Relaxed structures: K2TiRuO6

In K2TiRuO6, every O atom was replaced by C or F. Each began in the structure of K2TiRuO6, and the atoms and the lattice relaxed within its symmetry.

K2TiRuO6 (Fm-3m), relaxed in WC (Quantum ESPRESSO):
{"group": "Fm-3m", "cell": {"a": 7.74}, "sites": [["K", "8c", 0.25, 0.25, 0.25], ["O", "24e", 0, 0, 0.2531], ["Ru", "4b", 0, 0, 0.5], ["Ti", "4a", 0, 0, 0]]}

K2TiRuO6 (Fm-3m), relaxed in r2SCAN+D3(BJ)-ATM (our DFT code):
{"group": "Fm-3m", "cell": {"a": 7.739}, "sites": [["K", "8c", 0.25, 0.25, 0.25], ["O", "24e", 0, 0, 0.2534], ["Ru", "4b", 0, 0, 0.5], ["Ti", "4a", 0, 0, 0]]}

K2TiRuO6 (Fm-3m), relaxed in OFR2 (VASP):
{"group": "Fm-3m", "cell": {"a": 7.745}, "sites": [["K", "8c", 0.25, 0.25, 0.25], ["O", "24e", 0, 0, 0.253], ["Ru", "4b", 0, 0, 0.5], ["Ti", "4a", 0, 0, 0]]}

K2TiRuO6 (Fm-3m), relaxed in HSE06 (our DFT code):
{"group": "Fm-3m", "cell": {"a": 7.718}, "sites": [["K", "8c", 0.25, 0.25, 0.25], ["O", "24e", 0, 0, 0.2542], ["Ru", "4b", 0, 0, 0.5], ["Ti", "4a", 0, 0, 0]]}

K2TiRuO6 (Fm-3m), relaxed in BLYP (SIESTA):
{"group": "Fm-3m", "cell": {"a": 7.922}, "sites": [["K", "8c", 0.25, 0.25, 0.25], ["O", "24e", 0, 0, 0.2525], ["Ru", "4b", 0, 0, 0.5], ["Ti", "4a", 0, 0, 0]]}

K2TiRuC6 (Fm-3m), unstable to distortion according to a learned potential, relaxed in PBEsol (our DFT code):
{"group": "Fm-3m", "cell": {"a": 8.147}, "sites": [["C", "24e", 0, 0, 0.2527], ["K", "8c", 0.25, 0.25, 0.25], ["Ru", "4b", 0, 0, 0.5], ["Ti", "4a", 0, 0, 0]]}

K2TiRuC6 (Fm-3m), unstable to distortion according to a learned potential, relaxed in WC (Quantum ESPRESSO):
{"group": "Fm-3m", "cell": {"a": 8.157}, "sites": [["C", "24e", 0, 0, 0.2526], ["K", "8c", 0.25, 0.25, 0.25], ["Ru", "4b", 0, 0, 0.5], ["Ti", "4a", 0, 0, 0]]}

K2TiRuC6 (Fm-3m), unstable to distortion according to a learned potential, relaxed in r2SCAN+D3(BJ)-ATM (our DFT code):
{"group": "Fm-3m", "cell": {"a": 8.193}, "sites": [["C", "24e", 0, 0, 0.253], ["K", "8c", 0.25, 0.25, 0.25], ["Ru", "4b", 0, 0, 0.5], ["Ti", "4a", 0, 0, 0]]}

K2TiRuC6 (Fm-3m), unstable to distortion according to a learned potential, relaxed in OFR2 (VASP):
{"group": "Fm-3m", "cell": {"a": 8.19}, "sites": [["C", "24e", 0, 0, 0.2527], ["K", "8c", 0.25, 0.25, 0.25], ["Ru", "4b", 0, 0, 0.5], ["Ti", "4a", 0, 0, 0]]}

K2TiRuC6 (Fm-3m), unstable to distortion according to a learned potential, relaxed in HSE06 (our DFT code):
{"group": "Fm-3m", "cell": {"a": 8.178}, "sites": [["C", "24e", 0, 0, 0.2531], ["K", "8c", 0.25, 0.25, 0.25], ["Ru", "4b", 0, 0, 0.5], ["Ti", "4a", 0, 0, 0]]}

K2TiRuC6 (Fm-3m), unstable to distortion according to a learned potential, relaxed in BLYP (SIESTA):
{"group": "Fm-3m", "cell": {"a": 8.398}, "sites": [["C", "24e", 0, 0, 0.2527], ["K", "8c", 0.25, 0.25, 0.25], ["Ru", "4b", 0, 0, 0.5], ["Ti", "4a", 0, 0, 0]]}

K2TiRuF6 (Fm-3m), spin-polarized, unstable to distortion according to a learned potential, relaxed in PBEsol (our DFT code) (doubtful):
{"group": "Fm-3m", "cell": {"a": 8.525}, "sites": [["F", "24e", 0, 0, 0.2274], ["K", "8c", 0.25, 0.25, 0.25], ["Ru", "4b", 0, 0, 0.5], ["Ti", "4a", 0, 0, 0]]}

K2TiRuF6 (Fm-3m), spin-polarized, unstable to distortion according to a learned potential, relaxed in r2SCAN+D3(BJ)-ATM (our DFT code) (doubtful):
{"group": "Fm-3m", "cell": {"a": 8.543}, "sites": [["F", "24e", 0, 0, 0.2282], ["K", "8c", 0.25, 0.25, 0.25], ["Ru", "4b", 0, 0, 0.5], ["Ti", "4a", 0, 0, 0]]}

K2TiRuF6 (Fm-3m), spin-polarized, unstable to distortion according to a learned potential, relaxed in OFR2 (VASP) (doubtful):
{"group": "Fm-3m", "cell": {"a": 8.511}, "sites": [["F", "24e", 0, 0, 0.2278], ["K", "8c", 0.25, 0.25, 0.25], ["Ru", "4b", 0, 0, 0.5], ["Ti", "4a", 0, 0, 0]]}

K2TiRuC6 (Fm-3m), held on the lattice of K2TiRuO6, relaxed in r2SCAN (our DFT code):
{"group": "Fm-3m", "cell": {"a": 7.754}, "sites": [["C", "24e", 0, 0, 0.2505], ["K", "8c", 0.25, 0.25, 0.25], ["Ru", "4b", 0, 0, 0.5], ["Ti", "4a", 0, 0, 0]]}

K2TiRuC6 (Fm-3m), held on the lattice of K2TiRuO6, relaxed in PBEsol (our DFT code):
{"group": "Fm-3m", "cell": {"a": 7.728}, "sites": [["C", "24e", 0, 0, 0.2501], ["K", "8c", 0.25, 0.25, 0.25], ["Ru", "4b", 0, 0, 0.5], ["Ti", "4a", 0, 0, 0]]}

K2TiRuC6 (Fm-3m), held on the lattice of K2TiRuO6, relaxed in WC (Quantum ESPRESSO):
{"group": "Fm-3m", "cell": {"a": 7.74}, "sites": [["C", "24e", 0, 0, 0.2501], ["K", "8c", 0.25, 0.25, 0.25], ["Ru", "4b", 0, 0, 0.5], ["Ti", "4a", 0, 0, 0]]}

K2TiRuC6 (Fm-3m), held on the lattice of K2TiRuO6, relaxed in r2SCAN+D3(BJ)-ATM (our DFT code):
{"group": "Fm-3m", "cell": {"a": 7.739}, "sites": [["C", "24e", 0, 0, 0.2504], ["K", "8c", 0.25, 0.25, 0.25], ["Ru", "4b", 0, 0, 0.5], ["Ti", "4a", 0, 0, 0]]}

K2TiRuC6 (Fm-3m), held on the lattice of K2TiRuO6, relaxed in OFR2 (VASP):
{"group": "Fm-3m", "cell": {"a": 7.745}, "sites": [["C", "24e", 0, 0, 0.2501], ["K", "8c", 0.25, 0.25, 0.25], ["Ru", "4b", 0, 0, 0.5], ["Ti", "4a", 0, 0, 0]]}

K2TiRuC6 (Fm-3m), held on the lattice of K2TiRuO6, relaxed in HSE06 (our DFT code):
{"group": "Fm-3m", "cell": {"a": 7.718}, "sites": [["C", "24e", 0, 0, 0.2504], ["K", "8c", 0.25, 0.25, 0.25], ["Ru", "4b", 0, 0, 0.5], ["Ti", "4a", 0, 0, 0]]}

K2TiRuC6 (Fm-3m), held on the lattice of K2TiRuO6, relaxed in BLYP (SIESTA):
{"group": "Fm-3m", "cell": {"a": 7.923}, "sites": [["C", "24e", 0, 0, 0.2504], ["K", "8c", 0.25, 0.25, 0.25], ["Ru", "4b", 0, 0, 0.5], ["Ti", "4a", 0, 0, 0]]}
